Trigonal Ge2Sn9C from first principles

Ge2Sn9C was derived from Ge2Si9C (P3m1; itself made from Si by substitution) by replacing Si by Sn.

Method
The geometry is from PBEsol (GPAW, 550 eV cutoff) under symmetry constraints. Single-point runs followed with LAK (VASP). Values from the machine-learned potential PET-MAD-S 1.6 follow a separate relaxation.

Computing times, on virtual CPUs of a shared server
Method | k-points | One run
PBEsol (GPAW) | 8×8×2 | 4.5 min on 8 CPUs
LAK (VASP) | 8×8×2 | not given
PET-MAD-S 1.6 | n/a | under 1 s on 1 CPU
One run is the wall time to compute the 12-atom cell from scratch, at fixed geometry with those k-points, plus any analysis of its bands, orbitals and charges, which differs between methods.

A machine-learned potential finds that this structure, once disturbed, distorts and gains at least 128 meV per atom. The density of states is a broadened average over interpolated bands, and can be 20% or more from the value at the Fermi level itself. The formation energy's elemental references include diamond-cubic C.

Structure
The crystal is trigonal (P3m1). Its primitive cell in fractional coordinates:
a, b, c = 4.342, 4.342, 21.792 Å; α, β, γ = 90°, 90°, 120°
C 0.3333 0.6667 0.0188
Sn 0.6667 0.3333 0.1751
Sn 0.3333 0.6667 0.1185
Sn 0.6667 0.3333 0.3041
Sn 0.6667 0.3333 0.5179
Sn 0.3333 0.6667 0.4658
Sn 0.6667 0.3333 0.6461
Sn 0.3333 0.6667 0.6985
Sn 0.6667 0.3333 0.8803
Sn 0.3333 0.6667 0.8267
Ge 0.3333 0.6667 0.3447
Ge 0.6667 0.3333 0.0034

Properties
Formation energy (eV/atom): PBEsol gives 0.421, PET-MAD-S 1.6 gives 0.434
Volume per atom (Å³): PBEsol gives 29.66, PET-MAD-S 1.6 gives 30.57
Density of states within 0.4 eV of E_F (states/eV per atom): PBEsol gives 0.27, LAK gives 0.23

It has no band gap in PBEsol.

Stability
At 0 K, PET-MAD-S 1.6 finds it unstable, with imaginary vibration at the zone centre (down to 74i cm⁻¹). In PBEsol it is unstable against its elements.